Relaxed structures: LiRuBi2O6

One point defect at a time was put into LiRuBi2O6: Bi vacancy (site 1 of 2); Ru-on-Bi antisite (site 1 of 2). The perfect cell has 30 atoms. Its lattice was held, and the atoms relaxed.

LiRuBi2O6 (R3), spin-polarized, not the ground state, relaxed in r2SCAN (VASP):
{"group": "R3", "cell": {"a": 5.6, "c": 13.859}, "sites": [["Bi", "3a", 0, 0, 0.2309], ["Bi", "3a", 0, 0, 0.7332], ["Li", "3a", 0, 0, 0.0023], ["O", "9b", 0.0332, 0.6013, 0.2748], ["O", "9b", 0.0913, 0.3336, 0.1123], ["Ru", "3a", 0, 0, 0.5165]]}

A neutral Bi vacancy (site 1 of 2) in LiRuBi2O6 (R3), 30-atom cell, spin-polarized, not the ground state, relaxed in r2SCAN (VASP):
29
Lattice="-2.8002 4.8502 0 2.8002 4.8502 0 0 0 -13.8595" pbc="T T T"
Bi 0 6.467 -13.158
O 0.513 1.808 -13.02
O -1.491 3.502 -13.02
O 0.977 4.39 -13.02
Ru 0 3.233 -11.761
O -1.068 2.018 -10.793
O 1.587 2.917 -10.793
O -0.519 4.766 -10.793
Bi 0 0 -10.383
Li 0 6.467 -9.542
O 1.285 5.027 -8.554
O -1.889 6.074 -8.554
O 0.604 8.299 -8.554
Bi 0 3.233 -7.865
Ru 0 0 -7.283
O -0.558 1.565 -6.338
O 1.724 3.585 -6.338
O -1.166 4.551 -6.338
Bi 0 6.467 -5.298
Li 0 3.233 -4.23
O 0.379 5.004 -3.601
O -1.456 6.87 -3.601
O 1.077 7.526 -3.601
Ru 0 6.467 -2.438
O -0.962 5.321 -1.173
O 1.473 6.207 -1.173
O -0.512 7.873 -1.173
Bi 0 3.233 -1.037
Li 0 0 -0.318

A neutral Bi vacancy (site 1 of 2) in LiRuBi2O6 (R3), 30-atom cell, spin-polarized, not the ground state, relaxed in PBEsol (Quantum ESPRESSO) (doubtful):
29
Lattice="-2.7869 4.8271 0 2.7869 4.8271 0 0 0 -13.7465" pbc="T T T"
Bi 0 6.436 -13.02
O 0.497 1.791 -12.917
O -1.485 3.501 -12.917
O 0.987 4.362 -12.917
Ru 0 3.218 -11.685
O -1.075 2.013 -10.718
O 1.581 2.89 -10.718
O -0.506 4.751 -10.718
Bi 0 0 -10.3
Li 0 6.436 -9.453
O 1.279 5.019 -8.456
O -1.866 6.037 -8.456
O 0.588 8.252 -8.456
Bi 0 3.218 -7.793
Ru 0 0 -7.218
O -0.575 1.555 -6.241
O 1.728 3.552 -6.241
O -1.153 4.547 -6.241
Bi 0 6.436 -5.347
Li 0 3.218 -4.294
O 0.337 4.968 -3.545
O -1.44 6.878 -3.545
O 1.103 7.462 -3.545
Ru 0 6.436 -2.43
O -0.966 5.308 -1.178
O 1.46 6.163 -1.178
O -0.494 7.837 -1.178
Bi 0 3.218 -1.085
Li 0 0 -0.299
